Relaxed structures: NiSi2

The amount of Bi in NiSi2 was varied, by putting it in place of one Si atom in cells of 24, 12 and 6 atoms. In each cell the atoms and the lattice relaxed.

Bi substituting for Si in NiSi2 (Fm-3m), 6.25% Bi, relaxed in LDA (VASP):
{"group": "F-43m", "cell": {"a": 10.926}, "sites": [["Bi", "4a", 0, 0, 0], ["Ni", "16e", 0.1251, 0.1251, 0.6251], ["Ni", "16e", 0.1322, 0.1322, 0.1322], ["Si", "4b", 0, 0, 0.5], ["Si", "4c", 0.25, 0.25, 0.25], ["Si", "4d", 0.25, 0.25, 0.75], ["Si", "24f", 0, 0, 0.2593], ["Si", "24g", 0.0004, 0.25, 0.25]]}

Bi substituting for Si in NiSi2 (Fm-3m), 12.5% Bi, relaxed in LDA (VASP):
{"group": "P-43m", "cell": {"a": 5.562}, "sites": [["Bi", "1b", 0.5, 0.5, 0.5], ["Ni", "4e", 0.2346, 0.2346, 0.7654], ["Si", "1a", 0, 0, 0], ["Si", "3c", 0, 0.5, 0.5], ["Si", "3d", 0, 0, 0.5]]}

Bi substituting for Si in NiSi2 (Fm-3m), 25% Bi, relaxed in LDA (VASP):
6
Lattice="2.0159 -2.8509 2.0159 2.0159 2.8509 2.0159 -4.1013 0 4.1013" pbc="T T T"
Bi -0.017 -1.425 2.033
Si -0.017 1.425 2.033
Ni -3.929 0 3.929
Si -2.068 -1.425 4.084
Si -2.068 1.425 4.084
Ni -0.207 0 4.239
